Relaxed structures: TiH2

Biaxial strain was applied to TiH2 in the (110) plane. Positive strain is tensile. The atoms and the rest of the lattice relaxed, so that the only stress is the imposed one.

TiH2 (Fm-3m), -0.75% biaxial strain in the (110) plane, relaxed in PBE:
{"group": "Immm", "cell": {"a": 3.104, "b": 3.179, "c": 4.39}, "sites": [["H", "4j", 0, 0.5, 0.2468], ["Ti", "2a", 0, 0, 0]]}

TiH2 (Fm-3m), -1.5% biaxial strain in the (110) plane, relaxed in PBE:
{"group": "Immm", "cell": {"a": 3.08, "b": 3.214, "c": 4.356}, "sites": [["H", "4j", 0, 0.5, 0.2443], ["Ti", "2a", 0, 0, 0]]}

TiH2 (Fm-3m), -2.25% biaxial strain in the (110) plane, relaxed in PBE:
{"group": "Immm", "cell": {"a": 3.057, "b": 3.24, "c": 4.323}, "sites": [["H", "4j", 0, 0.5, 0.242], ["Ti", "2a", 0, 0, 0]]}

TiH2 (Fm-3m), -2.25% biaxial strain in the (110) plane, other dimensions held, relaxed in PBE:
{"group": "Immm", "cell": {"a": 3.057, "b": 3.127, "c": 4.323}, "sites": [["H", "4j", 0, 0.5, 0.2466], ["Ti", "2a", 0, 0, 0]]}
